Computed properties of Mg2MnB6 (C2/m)

The starting structure is that of MgB2 (P6/mmm), with 1/3 of the Mg replaced by Mn in one ordered arrangement.

Structure relaxed by PBEsol in the program Quantum ESPRESSO. Relaxed separately: the machine-learned potential SevenNet-0.

Computing times, on virtual CPUs of a shared server
Method | k-points | One run
PBEsol (Quantum ESPRESSO) | 11×11×5 | 1.7 min on 8 CPUs
SevenNet-0 | n/a | under 1 s on 1 CPU
One run is the wall time to compute the 9-atom cell from scratch, at fixed geometry with those k-points, plus any analysis of its bands, orbitals and charges, which differs between methods.

The density of states is a broadened average over interpolated bands, and can be 20% or more from the value at the Fermi level itself. The formation energy's elemental references include antiferromagnetic fcc Mn. Bulk Mg2MnB6 was computed with parallel spins. At its relaxed geometry under PBEsol, one antiparallel start ends about 55 meV per magnetic atom higher, and no other order was tried.

Monoclinic, C2/m (No. 12), with a = 8.471 Å, b = 3.013 Å, c = 6.177 Å, β = 95.7°
B 4i (0.720, 0, 0.054), 4i (0.051, 0, 0.382), 4i (0.605, 0, 0.267)
Mg 4i (0.332, 0, 0.334)
Mn 2a (0, 0, 0)

Formation energy (eV/atom): PBEsol gives −0.149, SevenNet-0 gives −0.275
Spin moment per atom (μB): PBEsol gives 0.26
Volume per atom (Å³): PBEsol gives 8.72, SevenNet-0 gives 8.36
Bulk modulus (GPa): SevenNet-0 gives 202
Density of states at E_F (states/eV per atom): PBEsol gives 0.33

It has no band gap in PBEsol, and the states at the Fermi level are mainly Mn d and B p.

At 0 K, SevenNet-0 finds no imaginary vibration in a supercell of 72 atoms.